Crystal record: La2Ge2Te7 (C2/m)

This crystal was built from Sc2Ge2O7 (C2/m) by replacing O by Te, then replacing Sc by Ga, then replacing Ga by La.

Method
We optimised the atoms and lattice with plane-wave PBEsol in VASP, keeping the symmetry. We then ran r2SCAN (VASP) on the result. For comparison we relaxed it with the machine-learned potential PET-OMat-S.

Computing times, on virtual CPUs of a shared Intel Xeon server
Method | k-points | One run
PBEsol (VASP) | 5×5×5 | 4.7 min on 8 CPUs
r2SCAN (VASP) | 5×5×5 | 8.6 min on 6 CPUs
PET-OMat-S | n/a | under 1 s on 1 CPU
One run is the wall time to compute the 11-atom cell from scratch, at fixed geometry with those k-points, plus any analysis of its bands, orbitals and charges, which differs between methods.

An atom moved by 1.1 Å as the cell relaxed, so its bonds may not be those that it was built with. The cell's proportions changed by 44% as it relaxed. Spin-orbit coupling is left out of the properties listed below, though the crystal holds Te.

Properties
Band gap (eV): PBEsol gives 0.00, r2SCAN gives 0.14
Formation energy (eV/atom): PBEsol gives −0.497, PET-OMat-S gives −0.576
Volume per atom (Å³): PBEsol gives 37.12, PET-OMat-S gives 41.20

It has no band gap in PBEsol.

Stability
At 0 K, PET-OMat-S finds a vibration that is very soft or unstable.

Structure
The crystal is monoclinic (C2/m). Its primitive cell in extended XYZ format, in Å:
11
Lattice="4.8879 -6.3607 -0.4374 4.8879 6.3607 -0.4374 -2.4515 0 6.7866" pbc="T T T"
Te -1.226 0 3.393
Te 1.414 0 4.915
Te 5.91 0 0.997
Te 2.405 2.245 1.492
Te 4.919 -2.245 4.42
Te 4.919 2.245 4.42
Te 2.405 -2.245 1.492
La 4.888 -2.713 -0.437
La 4.888 2.713 -0.437
Ge 1.271 0 2.208
Ge 6.054 0 3.704

La has 6 Te at 3.16 to 3.23 Å; Ge has 4 Te at 2.62 to 2.76 Å.